Relaxed structures: SrInAl2As

In SrInAl2As, one As atom in 6 was replaced by P, Sb or Pb. All runs used one cell of 30 atoms, in which the atoms and the lattice relaxed.

SrInAl2As (P3m1), relaxed in PBEsol (Quantum ESPRESSO):
{"group": "P3m1", "cell": {"a": 4.386, "c": 7.558}, "sites": [["Al", "1a", 0, 0, 0.3846], ["Al", "1c", "2/3", "1/3", 0.6224], ["As", "1a", 0, 0, 0.736], ["In", "1c", "2/3", "1/3", 0.2656], ["Sr", "1b", "1/3", "2/3", 0.9913]]}

SrInAl2As (P3m1), relaxed in LAK (VASP):
{"group": "P3m1", "cell": {"a": 4.446, "c": 7.799}, "sites": [["Al", "1a", 0, 0, 0.3924], ["Al", "1c", "2/3", "1/3", 0.6149], ["As", "1a", 0, 0, 0.7334], ["In", "1c", "2/3", "1/3", 0.2675], ["Sr", "1b", "1/3", "2/3", 0.9919]]}

SrInAl2As (P3m1), relaxed in rev-vdW-DF2 (CP2K):
{"group": "P3m1", "cell": {"a": 4.459, "c": 7.633}, "sites": [["Al", "1a", 0, 0, 0.6184], ["Al", "1c", "2/3", "1/3", 0.3772], ["As", "1a", 0, 0, 0.2641], ["In", "1c", "2/3", "1/3", 0.7339], ["Sr", "1b", "1/3", "2/3", 0.0065]]}

P substituting for As in SrInAl2As (P3m1), 1 in 6, relaxed in PBEsol (Quantum ESPRESSO):
{"group": "P31m", "cell": {"a": 7.572, "c": 15.095}, "sites": [["Al", "1a", 0, 0, 0.1975], ["Al", "1a", 0, 0, 0.6916], ["Al", "2b", "1/3", "2/3", 0.1934], ["Al", "2b", "1/3", "2/3", 0.6921], ["Al", "3c", 0, 0.6671, 0.8103], ["Al", "3c", 0, 0.6769, 0.3131], ["As", "1a", 0, 0, 0.8679], ["As", "2b", "1/3", "2/3", 0.3671], ["As", "2b", "1/3", "2/3", 0.868], ["In", "3c", 0, 0.6658, 0.6315], ["In", "3c", 0, 0.6686, 0.1341], ["P", "1a", 0, 0, 0.3666], ["Sr", "3c", 0, 0.3302, 0.4931], ["Sr", "3c", 0, 0.3345, 0.9963]]}

P substituting for As in SrInAl2As (P3m1), 1 in 6, relaxed in LAK (VASP):
{"group": "P31m", "cell": {"a": 7.676, "c": 15.56}, "sites": [["Al", "1a", 0, 0, 0.2021], ["Al", "1a", 0, 0, 0.6947], ["Al", "2b", "1/3", "2/3", 0.1969], ["Al", "2b", "1/3", "2/3", 0.6961], ["Al", "3c", 0, 0.6673, 0.8063], ["Al", "3c", 0, 0.6779, 0.3098], ["As", "1a", 0, 0, 0.8663], ["As", "2b", "1/3", "2/3", 0.3656], ["As", "2b", "1/3", "2/3", 0.867], ["In", "3c", 0, 0.665, 0.632], ["In", "3c", 0, 0.6695, 0.1355], ["P", "1a", 0, 0, 0.3656], ["Sr", "3c", 0, 0.3297, 0.4926], ["Sr", "3c", 0, 0.3348, 0.9972]]}

P substituting for As in SrInAl2As (P3m1), 1 in 6, relaxed in rev-vdW-DF2 (CP2K):
{"group": "P31m", "cell": {"a": 7.701, "c": 15.225}, "sites": [["Al", "1a", 0, 0, 0.196], ["Al", "1a", 0, 0, 0.6901], ["Al", "2b", "1/3", "2/3", 0.1922], ["Al", "2b", "1/3", "2/3", 0.6903], ["Al", "3c", 0, 0.6671, 0.8104], ["Al", "3c", 0, 0.6775, 0.3134], ["As", "1a", 0, 0, 0.8681], ["As", "2b", "1/3", "2/3", 0.367], ["As", "2b", "1/3", "2/3", 0.8682], ["In", "3c", 0, 0.666, 0.6314], ["In", "3c", 0, 0.6683, 0.1344], ["P", "1a", 0, 0, 0.3668], ["Sr", "3c", 0, 0.3305, 0.4939], ["Sr", "3c", 0, 0.3343, 0.9978]]}

Sb substituting for As in SrInAl2As (P3m1), 1 in 6, relaxed in PBEsol (Quantum ESPRESSO):
{"group": "P31m", "cell": {"a": 7.639, "c": 15.177}, "sites": [["Al", "1a", 0, 0, 0.1795], ["Al", "1a", 0, 0, 0.694], ["Al", "2b", "1/3", "2/3", 0.1901], ["Al", "2b", "1/3", "2/3", 0.693], ["Al", "3c", 0, 0.6479, 0.3081], ["Al", "3c", 0, 0.6659, 0.8131], ["As", "1a", 0, 0, 0.8684], ["As", "2b", "1/3", "2/3", 0.3699], ["As", "2b", "1/3", "2/3", 0.8679], ["In", "3c", 0, 0.6622, 0.1305], ["In", "3c", 0, 0.6685, 0.6359], ["Sb", "1a", 0, 0, 0.3666], ["Sr", "3c", 0, 0.331, 0.9942], ["Sr", "3c", 0, 0.3395, 0.5014]]}

Sb substituting for As in SrInAl2As (P3m1), 1 in 6, relaxed in LAK (VASP):
{"group": "P31m", "cell": {"a": 7.744, "c": 15.674}, "sites": [["Al", "1a", 0, 0, 0.1796], ["Al", "1a", 0, 0, 0.6975], ["Al", "2b", "1/3", "2/3", 0.1951], ["Al", "2b", "1/3", "2/3", 0.6969], ["Al", "3c", 0, 0.647, 0.3047], ["Al", "3c", 0, 0.6654, 0.8094], ["As", "1a", 0, 0, 0.8667], ["As", "2b", "1/3", "2/3", 0.369], ["As", "2b", "1/3", "2/3", 0.8665], ["In", "3c", 0, 0.6594, 0.1316], ["In", "3c", 0, 0.6679, 0.6368], ["Sb", "1a", 0, 0, 0.3642], ["Sr", "3c", 0, 0.3296, 0.9942], ["Sr", "3c", 0, 0.339, 0.5022]]}

Sb substituting for As in SrInAl2As (P3m1), 1 in 6, relaxed in rev-vdW-DF2 (CP2K):
{"group": "P31m", "cell": {"a": 7.771, "c": 15.318}, "sites": [["Al", "1a", 0, 0, 0.1778], ["Al", "1a", 0, 0, 0.693], ["Al", "2b", "1/3", "2/3", 0.1875], ["Al", "2b", "1/3", "2/3", 0.6919], ["Al", "3c", 0, 0.647, 0.3082], ["Al", "3c", 0, 0.666, 0.8138], ["As", "1a", 0, 0, 0.8687], ["As", "2b", "1/3", "2/3", 0.3702], ["As", "2b", "1/3", "2/3", 0.8678], ["In", "3c", 0, 0.6629, 0.1303], ["In", "3c", 0, 0.6686, 0.6364], ["Sb", "1a", 0, 0, 0.3672], ["Sr", "3c", 0, 0.3314, 0.9949], ["Sr", "3c", 0, 0.3401, 0.5027]]}

Pb substituting for As in SrInAl2As (P3m1), 1 in 6, relaxed in PBEsol (Quantum ESPRESSO):
{"group": "P31m", "cell": {"a": 7.606, "c": 15.329}, "sites": [["Al", "1a", 0, 0, 0.1811], ["Al", "1a", 0, 0, 0.6961], ["Al", "2b", "1/3", "2/3", 0.1904], ["Al", "2b", "1/3", "2/3", 0.6941], ["Al", "3c", 0, 0.6523, 0.3063], ["Al", "3c", 0, 0.6653, 0.8126], ["As", "1a", 0, 0, 0.8681], ["As", "2b", "1/3", "2/3", 0.3696], ["As", "2b", "1/3", "2/3", 0.8673], ["In", "3c", 0, 0.6618, 0.1292], ["In", "3c", 0, 0.6697, 0.6367], ["Pb", "1a", 0, 0, 0.3729], ["Sr", "3c", 0, 0.3301, 0.993], ["Sr", "3c", 0, 0.343, 0.5019]]}

Pb substituting for As in SrInAl2As (P3m1), 1 in 6, relaxed in LAK (VASP):
{"group": "P31m", "cell": {"a": 7.709, "c": 15.844}, "sites": [["Al", "1a", 0, 0, 0.183], ["Al", "1a", 0, 0, 0.701], ["Al", "2b", "1/3", "2/3", 0.1956], ["Al", "2b", "1/3", "2/3", 0.6982], ["Al", "3c", 0, 0.65, 0.3025], ["Al", "3c", 0, 0.6646, 0.8091], ["As", "1a", 0, 0, 0.8674], ["As", "2b", "1/3", "2/3", 0.3673], ["As", "2b", "1/3", "2/3", 0.8664], ["In", "3c", 0, 0.6602, 0.1291], ["In", "3c", 0, 0.67, 0.6381], ["Pb", "1a", 0, 0, 0.3719], ["Sr", "3c", 0, 0.3289, 0.993], ["Sr", "3c", 0, 0.344, 0.502]]}

Pb substituting for As in SrInAl2As (P3m1), 1 in 6, relaxed in rev-vdW-DF2 (CP2K):
{"group": "P31m", "cell": {"a": 7.738, "c": 15.494}, "sites": [["Al", "1a", 0, 0, 0.1777], ["Al", "1a", 0, 0, 0.6946], ["Al", "2b", "1/3", "2/3", 0.1886], ["Al", "2b", "1/3", "2/3", 0.693], ["Al", "3c", 0, 0.6497, 0.3067], ["Al", "3c", 0, 0.6651, 0.8129], ["As", "1a", 0, 0, 0.868], ["As", "2b", "1/3", "2/3", 0.3705], ["As", "2b", "1/3", "2/3", 0.8673], ["In", "3c", 0, 0.6612, 0.129], ["In", "3c", 0, 0.6697, 0.6372], ["Pb", "1a", 0, 0, 0.3725], ["Sr", "3c", 0, 0.33, 0.9935], ["Sr", "3c", 0, 0.3436, 0.5036]]}
